Relaxed structures: C50H56F4N4S2

In C50H56F4N4S2, every S atom was replaced by O, Se or Te. Each began in the structure of C50H56F4N4S2, and the atoms and the lattice relaxed within its symmetry.

C50H56F4N4S2 (P-1), relaxed in rVV10:
{"group": "P-1", "cell": {"a": 6.978, "b": 7.892, "c": 20.281, "alpha": 80.42, "beta": 83.33, "gamma": 73.41}, "sites": [["C", "2i", 0.0156, 0.0246, 0.7037], ["C", "2i", 0.02, 0.7508, 0.9247], ["C", "2i", 0.0336, 0.474, 0.4067], ["C", "2i", 0.0454, 0.8885, 0.8743], ["C", "2i", 0.0501, 0.4544, 0.9735], ["C", "2i", 0.093, 0.5674, 0.9146], ["C", "2i", 0.1175, 0.4956, 0.6462], ["C", "2i", 0.1458, 0.8448, 0.8128], ["C", "2i", 0.1738, 0.9866, 0.7558], ["C", "2i", 0.1878, 0.8531, 0.2752], ["C", "2i", 0.1935, 0.5253, 0.8524], ["C", "2i", 0.218, 0.6627, 0.803], ["C", "2i", 0.226, 0.3272, 0.3937], ["C", "2i", 0.2547, 0.8739, 0.5274], ["C", "2i", 0.3157, 0.3564, 0.6323], ["C", "2i", 0.3293, 0.2982, 0.1752], ["C", "2i", 0.3418, 0.823, 0.327], ["C", "2i", 0.3837, 0.2939, 0.4444], ["C", "2i", 0.3968, 0.5624, 0.058], ["C", "2i", 0.4193, 0.8399, 0.5756], ["C", "2i", 0.4297, 0.6811, 0.0035], ["C", "2i", 0.4323, 0.2493, 0.1136], ["C", "2i", 0.4652, 0.3233, 0.6858], ["C", "2i", 0.4655, 0.3725, 0.0581], ["C", "2i", 0.4995, 0.0606, 0.1152], ["F", "2i", 0.2948, 0.6265, 0.1133], ["F", "2i", 0.3593, 0.857, 0.0077], ["H", "2i", 0.0035, 0.1028, 0.3059], ["H", "2i", 0.0099, 0.9723, 0.1173], ["H", "2i", 0.037, 0.5599, 0.5432], ["H", "2i", 0.0486, 0.4568, 0.6961], ["H", "2i", 0.0714, 0.6001, 0.4081], ["H", "2i", 0.0738, 0.087, 0.6559], ["H", "2i", 0.1161, 0.969, 0.5441], ["H", "2i", 0.148, 0.6238, 0.649], ["H", "2i", 0.1663, 0.1111, 0.7749], ["H", "2i", 0.1679, 0.7233, 0.2685], ["H", "2i", 0.1867, 0.2017, 0.3927], ["H", "2i", 0.2178, 0.7496, 0.5235], ["H", "2i", 0.2464, 0.9088, 0.2261], ["H", "2i", 0.2531, 0.3863, 0.8444], ["H", "2i", 0.2735, 0.7876, 0.3775], ["H", "2i", 0.2854, 0.2291, 0.6279], ["H", "2i", 0.2922, 0.3609, 0.3429], ["H", "2i", 0.2961, 0.631, 0.755], ["H", "2i", 0.3017, 0.9289, 0.4767], ["H", "2i", 0.3247, 0.9414, 0.7308], ["H", "2i", 0.3248, 0.245, 0.4946], ["H", "2i", 0.365, 0.7904, 0.6264], ["H", "2i", 0.3782, 0.9497, 0.3282], ["H", "2i", 0.386, 0.3982, 0.583], ["H", "2i", 0.3941, 0.2876, 0.7357], ["H", "2i", 0.4139, 0.4213, 0.449], ["H", "2i", 0.4495, 0.9673, 0.5798], ["H", "2i", 0.4954, 0.5518, 0.3123], ["N", "2i", 0.2467, 0.3225, 0.2277], ["N", "2i", 0.4518, 0.0952, 0.8774], ["S", "2i", 0.0975, 0.223, 0.9942]]}

C50H56F4N4O2 (P-1), relaxed in rVV10:
{"group": "P-1", "cell": {"a": 6.915, "b": 7.574, "c": 20.476, "alpha": 83.7, "beta": 84.14, "gamma": 74.14}, "sites": [["C", "2i", 0.0002, 0.0247, 0.7194], ["C", "2i", 0.0129, 0.7293, 0.9336], ["C", "2i", 0.0278, 0.8797, 0.8899], ["C", "2i", 0.0363, 0.485, 0.4054], ["C", "2i", 0.0462, 0.4396, 0.9765], ["C", "2i", 0.0873, 0.5424, 0.9172], ["C", "2i", 0.1113, 0.4937, 0.6477], ["C", "2i", 0.12, 0.8434, 0.8266], ["C", "2i", 0.1452, 0.9951, 0.7748], ["C", "2i", 0.1767, 0.509, 0.8532], ["C", "2i", 0.1909, 0.6586, 0.8095], ["C", "2i", 0.2089, 0.8491, 0.2638], ["C", "2i", 0.2279, 0.329, 0.3942], ["C", "2i", 0.2532, 0.8681, 0.5273], ["C", "2i", 0.3103, 0.3467, 0.6361], ["C", "2i", 0.3468, 0.3001, 0.1723], ["C", "2i", 0.352, 0.8309, 0.3181], ["C", "2i", 0.3848, 0.3025, 0.4446], ["C", "2i", 0.3893, 0.5676, 0.0568], ["C", "2i", 0.4145, 0.6875, 0.0037], ["C", "2i", 0.4187, 0.8404, 0.5746], ["C", "2i", 0.4438, 0.247, 0.1102], ["C", "2i", 0.4525, 0.3218, 0.691], ["C", "2i", 0.4723, 0.3718, 0.0564], ["C", "2i", 0.4895, 0.9473, 0.8918], ["F", "2i", 0.2769, 0.6354, 0.1108], ["F", "2i", 0.3228, 0.8682, 0.0071], ["H", "2i", 0.0136, 0.11, 0.2921], ["H", "2i", 0.0269, 0.9804, 0.0952], ["H", "2i", 0.0373, 0.4627, 0.6963], ["H", "2i", 0.039, 0.5402, 0.5457], ["H", "2i", 0.0674, 0.0848, 0.6743], ["H", "2i", 0.0771, 0.6159, 0.4065], ["H", "2i", 0.1137, 0.967, 0.5445], ["H", "2i", 0.1229, 0.1253, 0.7974], ["H", "2i", 0.1433, 0.6277, 0.6503], ["H", "2i", 0.1849, 0.1989, 0.394], ["H", "2i", 0.1938, 0.7114, 0.2563], ["H", "2i", 0.2165, 0.7378, 0.5226], ["H", "2i", 0.2366, 0.3687, 0.8396], ["H", "2i", 0.261, 0.6347, 0.76], ["H", "2i", 0.2749, 0.8031, 0.3665], ["H", "2i", 0.2749, 0.9001, 0.2166], ["H", "2i", 0.2791, 0.2137, 0.6312], ["H", "2i", 0.2973, 0.3534, 0.3444], ["H", "2i", 0.2996, 0.9209, 0.4776], ["H", "2i", 0.3018, 0.9577, 0.7528], ["H", "2i", 0.3233, 0.2605, 0.4938], ["H", "2i", 0.3626, 0.7988, 0.6247], ["H", "2i", 0.3734, 0.2927, 0.7389], ["H", "2i", 0.3872, 0.9639, 0.3198], ["H", "2i", 0.3875, 0.3819, 0.5886], ["H", "2i", 0.4177, 0.4354, 0.4488], ["H", "2i", 0.4524, 0.973, 0.578], ["H", "2i", 0.4913, 0.4527, 0.6941], ["N", "2i", 0.2723, 0.3281, 0.2253], ["N", "2i", 0.4438, 0.1078, 0.889], ["O", "2i", 0.0699, 0.2588, 0.0009]]}
